Relaxed structures: HfTiS2Se2

Biaxial strain was applied to HfTiS2Se2 in the (0001) plane. Positive strain is tensile. Indices refer to the conventional cell of the ordered crystal (P-3m1). The atoms and the rest of the lattice relaxed, so that the only stress is the imposed one.

HfTiS2Se2 (P-3m1), relaxed in r2SCAN+D3(BJ) (VASP):
{"group": "P-3m1", "cell": {"a": 3.584, "c": 11.844}, "sites": [["Hf", "1a", 0, 0, 0], ["S", "2d", "1/3", "2/3", 0.6125], ["Se", "2d", "1/3", "2/3", 0.1369], ["Ti", "1b", 0, 0, 0.5]]}

HfTiS2Se2 (P-3m1), relaxed in rev-vdW-DF2 (VASP):
{"group": "P-3m1", "cell": {"a": 3.567, "c": 11.792}, "sites": [["Hf", "1a", 0, 0, 0], ["S", "2d", "1/3", "2/3", 0.6149], ["Se", "2d", "1/3", "2/3", 0.1405], ["Ti", "1b", 0, 0, 0.5]]}

HfTiS2Se2 (P-3m1), -1% biaxial strain in the (0001) plane, relaxed in r2SCAN+D3(BJ) (VASP):
{"group": "P-3m1", "cell": {"a": 3.549, "c": 11.898}, "sites": [["Hf", "1a", 0, 0, 0], ["S", "2d", "1/3", "2/3", 0.6133], ["Se", "2d", "1/3", "2/3", 0.1376], ["Ti", "1b", 0, 0, 0.5]]}

HfTiS2Se2 (P-3m1), -1% biaxial strain in the (0001) plane, relaxed in rev-vdW-DF2 (VASP):
{"group": "P-3m1", "cell": {"a": 3.531, "c": 11.852}, "sites": [["Hf", "1a", 0, 0, 0], ["S", "2d", "1/3", "2/3", 0.6156], ["Se", "2d", "1/3", "2/3", 0.1413], ["Ti", "1b", 0, 0, 0.5]]}

HfTiS2Se2 (P-3m1), -0.5% biaxial strain in the (0001) plane, relaxed in r2SCAN+D3(BJ) (VASP):
{"group": "P-3m1", "cell": {"a": 3.566, "c": 11.872}, "sites": [["Hf", "1a", 0, 0, 0], ["S", "2d", "1/3", "2/3", 0.6129], ["Se", "2d", "1/3", "2/3", 0.1373], ["Ti", "1b", 0, 0, 0.5]]}

HfTiS2Se2 (P-3m1), -0.5% biaxial strain in the (0001) plane, relaxed in rev-vdW-DF2 (VASP):
{"group": "P-3m1", "cell": {"a": 3.549, "c": 11.822}, "sites": [["Hf", "1a", 0, 0, 0], ["S", "2d", "1/3", "2/3", 0.6153], ["Se", "2d", "1/3", "2/3", 0.1409], ["Ti", "1b", 0, 0, 0.5]]}

HfTiS2Se2 (P-3m1), +0.5% biaxial strain in the (0001) plane, relaxed in r2SCAN+D3(BJ) (VASP):
{"group": "P-3m1", "cell": {"a": 3.602, "c": 11.814}, "sites": [["Hf", "1a", 0, 0, 0], ["S", "2d", "1/3", "2/3", 0.6121], ["Se", "2d", "1/3", "2/3", 0.1366], ["Ti", "1b", 0, 0, 0.5]]}

HfTiS2Se2 (P-3m1), +0.5% biaxial strain in the (0001) plane, relaxed in rev-vdW-DF2 (VASP):
{"group": "P-3m1", "cell": {"a": 3.584, "c": 11.76}, "sites": [["Hf", "1a", 0, 0, 0], ["S", "2d", "1/3", "2/3", 0.6145], ["Se", "2d", "1/3", "2/3", 0.1402], ["Ti", "1b", 0, 0, 0.5]]}

HfTiS2Se2 (P-3m1), +1% biaxial strain in the (0001) plane, relaxed in r2SCAN+D3(BJ) (VASP):
{"group": "P-3m1", "cell": {"a": 3.62, "c": 11.786}, "sites": [["Hf", "1a", 0, 0, 0], ["S", "2d", "1/3", "2/3", 0.6117], ["Se", "2d", "1/3", "2/3", 0.1363], ["Ti", "1b", 0, 0, 0.5]]}

HfTiS2Se2 (P-3m1), +1% biaxial strain in the (0001) plane, relaxed in rev-vdW-DF2 (VASP):
{"group": "P-3m1", "cell": {"a": 3.602, "c": 11.728}, "sites": [["Hf", "1a", 0, 0, 0], ["S", "2d", "1/3", "2/3", 0.6141], ["Se", "2d", "1/3", "2/3", 0.1399], ["Ti", "1b", 0, 0, 0.5]]}

HfTiS2Se2 (P-3m1), +1% biaxial strain in the (0001) plane, other dimensions held, relaxed in r2SCAN+D3(BJ) (VASP):
{"group": "P-3m1", "cell": {"a": 3.62, "c": 11.844}, "sites": [["Hf", "1a", 0, 0, 0], ["S", "2d", "1/3", "2/3", 0.6112], ["Se", "2d", "1/3", "2/3", 0.1357], ["Ti", "1b", 0, 0, 0.5]]}

HfTiS2Se2 (P-3m1), +1% biaxial strain in the (0001) plane, other dimensions held, relaxed in rev-vdW-DF2 (VASP):
{"group": "P-3m1", "cell": {"a": 3.602, "c": 11.792}, "sites": [["Hf", "1a", 0, 0, 0], ["S", "2d", "1/3", "2/3", 0.6136], ["Se", "2d", "1/3", "2/3", 0.1392], ["Ti", "1b", 0, 0, 0.5]]}
